GdMn2Sb2 (P-3m1)

The starting structure is that of YbMn2Sb2 (P-3m1), with Yb replaced by Gd.

Structure relaxed by PBE in the program VASP. Also run on that structure: r2SCAN (VASP). Relaxed separately: the machine-learned potential MACE-MPA-0.

Computing times, on virtual CPUs of a shared server
Method | k-points | One run
PBE (VASP) | 9×9×5 | 5.6 min on 12 CPUs
r2SCAN (VASP) | 9×9×5 | 24 min on 4 CPUs
MACE-MPA-0 | n/a | under 1 s on 1 CPU
One run is the wall time to compute the 5-atom cell from scratch, at fixed geometry with those k-points, plus any analysis of its bands, orbitals and charges, which differs between methods.

The density of states is a broadened average over interpolated bands, and can be 20% or more from the value at the Fermi level itself. The formation energy's elemental references include antiferromagnetic fcc Mn. PBE: Without U the 4f levels lie too near the Fermi level. r2SCAN: Without U the 4f levels lie too near the Fermi level. The spins were started parallel, and another order may lie lower.

data_GdMn2Sb2
_symmetry_space_group_name_H-M 'P-3m1'
_symmetry_Int_Tables_number 164
_cell_length_a 4.442
_cell_length_b 4.442
_cell_length_c 7.3
_cell_angle_alpha 90
_cell_angle_beta 90
_cell_angle_gamma 120
loop_
_atom_site_label
_atom_site_fract_x
_atom_site_fract_y
_atom_site_fract_z
Mn1 0.6667 0.3333 0.3743
Sb1 0.3333 0.6667 0.2498
Gd1 0 0 0

Property | PBE | MACE-MPA-0 | r2SCAN
Formation energy (eV/atom) | −0.228 | −0.253 | n/a
Spin moment per atom (μB) | 3.03 | n/a | 3.17
Volume per atom (Å³) | 24.95 | 24.46 | n/a
Bulk modulus (GPa) | n/a | 48 | n/a
Density of states at E_F (states/eV per atom) | 1.73 | n/a | 0.54

It has no band gap in PBE, and the states at the Fermi level are mainly Mn d and Gd f.

At 0 K, MACE-MPA-0 finds a vibration that is very soft or unstable.